Tetragonal Cu12InSn2 from first principles

Cu12InSn2 was built from Ag4In (I4/m) by replacing 66.7% of the In by Sn in an ordered pattern, then replacing Ag by Cu.

How was it computed?
We optimised the atoms and lattice with plane-wave r2SCAN in VASP, keeping the symmetry. For comparison we relaxed it with the machine-learned potential PET-OMAD-S.

Computing times, on virtual CPUs of a shared AMD EPYC server
Method | k-points | One run
r2SCAN (VASP) | 6×6×6 | 10 min on 16 CPUs
PET-OMAD-S | n/a | under 1 s on 1 CPU
One run is the wall time to compute the 15-atom cell from scratch, at fixed geometry with those k-points, plus any analysis of its bands, orbitals and charges, which differs between methods.

The density of states is a broadened average over interpolated bands, and can be 20% or more from the value at the Fermi level itself.

Where are the atoms?
{"space_group": "I4/m (No. 87)", "abc_angstrom": [6.044, 6.044, 11.074], "angles": [90, 90, 90], "sites": [["Cu", "16i", 0.0989, 0.3131, 0.334], ["Cu", "8h", 0.0968, 0.311, 0], ["Sn", "4e", 0, 0, 0.169], ["In", "2b", 0, 0, 0.5]]}

What does the calculation predict?
Method | Formation energy (eV/atom) | Volume per atom (Å³) | Bulk modulus (GPa) | Density of states within 0.4 eV of E_F (states/eV per atom)
r2SCAN | 0.034 | 13.48 | n/a | 0.25
PET-OMAD-S | 0.010 | 13.29 | 119 | n/a

It has no band gap in r2SCAN, and the states at the Fermi level are mainly Cu d and Cu p.

What is known of its stability?
At 0 K, PET-OMAD-S finds no imaginary vibration at the zone centre. In r2SCAN it is unstable against its elements.